Relaxed structures: Zr6CSb

In Zr6CSb, every Sb atom was replaced by As, Sn or Bi. Each began in the structure of Zr6CSb, and the atoms and the lattice relaxed within its symmetry.

Zr6CSb (R-3), relaxed in AM05 (VASP):
{"group": "R-3", "cell": {"a": 8.587, "c": 7.607}, "sites": [["C", "3a", 0, 0, 0], ["Sb", "3b", 0, 0, 0.5], ["Zr", "18f", 0.0815, 0.5805, 0.8224]]}

Zr6CSb (R-3), relaxed in MS-B86bl (VASP):
{"group": "R-3", "cell": {"a": 8.694, "c": 7.676}, "sites": [["C", "3a", 0, 0, 0], ["Sb", "3b", 0, 0, 0.5], ["Zr", "18f", 0.0805, 0.5769, 0.8211]]}

Zr6CSb (R-3), relaxed in r2SCAN+SOC (our DFT code):
{"group": "R-3", "cell": {"a": 8.72, "c": 7.657}, "sites": [["C", "3a", 0, 0, 0], ["Sb", "3b", 0, 0, 0.5], ["Zr", "18f", 0.0795, 0.5724, 0.8197]]}

Zr6CSb (R-3), relaxed in LDA (CP2K):
{"group": "R-3", "cell": {"a": 8.525, "c": 7.538}, "sites": [["C", "3a", 0, 0, 0], ["Sb", "3b", 0, 0, 0.5], ["Zr", "18f", 0.0809, 0.5803, 0.8224]]}

Zr6CAs (R-3), relaxed in PBEsol (our DFT code):
{"group": "R-3", "cell": {"a": 8.46, "c": 7.549}, "sites": [["As", "3b", 0, 0, 0.5], ["C", "3a", 0, 0, 0], ["Zr", "18f", 0.0778, 0.5743, 0.822]]}

Zr6CAs (R-3), relaxed in MS-B86bl (VASP):
{"group": "R-3", "cell": {"a": 8.579, "c": 7.619}, "sites": [["As", "3b", 0, 0, 0.5], ["C", "3a", 0, 0, 0], ["Zr", "18f", 0.0768, 0.5696, 0.8198]]}

Zr6CAs (R-3), relaxed in r2SCAN+SOC (our DFT code):
{"group": "R-3", "cell": {"a": 8.6, "c": 7.593}, "sites": [["As", "3b", 0, 0, 0.5], ["C", "3a", 0, 0, 0], ["Zr", "18f", 0.0759, 0.5653, 0.8185]]}

Zr6CAs (R-3), relaxed in HSE06 (our DFT code):
{"group": "R-3", "cell": {"a": 8.588, "c": 7.576}, "sites": [["As", "3b", 0, 0, 0.5], ["C", "3a", 0, 0, 0], ["Zr", "18f", 0.0758, 0.5617, 0.8175]]}

Zr6CAs (R-3), relaxed in LDA (CP2K):
{"group": "R-3", "cell": {"a": 8.38, "c": 7.489}, "sites": [["As", "3b", 0, 0, 0.5], ["C", "3a", 0, 0, 0], ["Zr", "18f", 0.0778, 0.5753, 0.8229]]}

Zr6CSn (R-3), relaxed in PBEsol (our DFT code):
{"group": "R-3", "cell": {"a": 8.561, "c": 7.658}, "sites": [["C", "3a", 0, 0, 0], ["Sn", "3b", 0, 0, 0.5], ["Zr", "18f", 0.0779, 0.829, 0.1595]]}

Zr6CSn (R-3), relaxed in MS-B86bl (VASP):
{"group": "R-3", "cell": {"a": 8.66, "c": 7.733}, "sites": [["C", "3a", 0, 0, 0], ["Sn", "3b", 0, 0, 0.5], ["Zr", "18f", 0.0796, 0.8305, 0.1587]]}

Zr6CSn (R-3), relaxed in r2SCAN+SOC (our DFT code):
{"group": "R-3", "cell": {"a": 8.689, "c": 7.715}, "sites": [["C", "3a", 0, 0, 0], ["Sn", "3b", 0, 0, 0.5], ["Zr", "18f", 0.0829, 0.5822, 0.8241]]}

Zr6CSn (R-3), relaxed in HSE06 (our DFT code):
{"group": "R-3", "cell": {"a": 8.691, "c": 7.689}, "sites": [["C", "3a", 0, 0, 0], ["Sn", "3b", 0, 0, 0.5], ["Zr", "18f", 0.0825, 0.5784, 0.8225]]}

Zr6CSn (R-3), relaxed in LDA (CP2K):
{"group": "R-3", "cell": {"a": 8.495, "c": 7.583}, "sites": [["C", "3a", 0, 0, 0], ["Sn", "3b", 0, 0, 0.5], ["Zr", "18f", 0.0792, 0.8295, 0.1592]]}

Zr6CBi (R-3), relaxed in PBEsol (our DFT code):
{"group": "R-3", "cell": {"a": 8.677, "c": 7.619}, "sites": [["Bi", "3b", 0, 0, 0.5], ["C", "3a", 0, 0, 0], ["Zr", "18f", 0.0815, 0.5791, 0.8199]]}

Zr6CBi (R-3), relaxed in AM05 (VASP):
{"group": "R-3", "cell": {"a": 8.671, "c": 7.627}, "sites": [["Bi", "3b", 0, 0, 0.5], ["C", "3a", 0, 0, 0], ["Zr", "18f", 0.0819, 0.5797, 0.8201]]}

Zr6CBi (R-3), relaxed in MS-B86bl (VASP):
{"group": "R-3", "cell": {"a": 8.774, "c": 7.696}, "sites": [["Bi", "3b", 0, 0, 0.5], ["C", "3a", 0, 0, 0], ["Zr", "18f", 0.081, 0.5762, 0.819]]}

Zr6CBi (R-3), relaxed in r2SCAN+SOC (our DFT code):
{"group": "R-3", "cell": {"a": 8.794, "c": 7.676}, "sites": [["Bi", "3b", 0, 0, 0.5], ["C", "3a", 0, 0, 0], ["Zr", "18f", 0.08, 0.572, 0.8177]]}

Zr6CBi (R-3), relaxed in HISS (our DFT code):
{"group": "R-3", "cell": {"a": 8.765, "c": 7.661}, "sites": [["Bi", "3b", 0, 0, 0.5], ["C", "3a", 0, 0, 0], ["Zr", "18f", 0.0798, 0.5677, 0.8173]]}

Zr6CBi (R-3), relaxed in HSE06 (our DFT code):
{"group": "R-3", "cell": {"a": 8.77, "c": 7.66}, "sites": [["Bi", "3b", 0, 0, 0.5], ["C", "3a", 0, 0, 0], ["Zr", "18f", 0.0799, 0.5695, 0.8174]]}

Zr6CBi (R-3), relaxed in LDA (CP2K):
{"group": "R-3", "cell": {"a": 8.611, "c": 7.554}, "sites": [["Bi", "3b", 0, 0, 0.5], ["C", "3a", 0, 0, 0], ["Zr", "18f", 0.0813, 0.5794, 0.8199]]}

Zr6CBi (R-3), held on the lattice of Zr6CSb, relaxed in r2SCAN (our DFT code):
{"group": "R-3", "cell": {"a": 8.716, "c": 7.66}, "sites": [["Bi", "3b", 0, 0, 0.5], ["C", "3a", 0, 0, 0], ["Zr", "18f", 0.0804, 0.5754, 0.8193]]}

Zr6CBi (R-3), held on the lattice of Zr6CSb, relaxed in PBEsol (our DFT code):
{"group": "R-3", "cell": {"a": 8.593, "c": 7.6}, "sites": [["Bi", "3b", 0, 0, 0.5], ["C", "3a", 0, 0, 0], ["Zr", "18f", 0.0819, 0.5829, 0.8214]]}

Zr6CBi (R-3), held on the lattice of Zr6CSb, relaxed in MS-B86bl (VASP):
{"group": "R-3", "cell": {"a": 8.694, "c": 7.675}, "sites": [["Bi", "3b", 0, 0, 0.5], ["C", "3a", 0, 0, 0], ["Zr", "18f", 0.0814, 0.5796, 0.8204]]}

Zr6CBi (R-3), held on the lattice of Zr6CSb, relaxed in r2SCAN+SOC (our DFT code):
{"group": "R-3", "cell": {"a": 8.72, "c": 7.657}, "sites": [["Bi", "3b", 0, 0, 0.5], ["C", "3a", 0, 0, 0], ["Zr", "18f", 0.0801, 0.5744, 0.8188]]}

Zr6CBi (R-3), held on the lattice of Zr6CSb, relaxed in HSE06 (our DFT code):
{"group": "R-3", "cell": {"a": 8.697, "c": 7.639}, "sites": [["Bi", "3b", 0, 0, 0.5], ["C", "3a", 0, 0, 0], ["Zr", "18f", 0.0801, 0.5718, 0.8184]]}

Zr6CBi (R-3), held on the lattice of Zr6CSb, relaxed in LDA (CP2K):
{"group": "R-3", "cell": {"a": 8.525, "c": 7.538}, "sites": [["Bi", "3b", 0, 0, 0.5], ["C", "3a", 0, 0, 0], ["Zr", "18f", 0.0817, 0.5831, 0.8215]]}
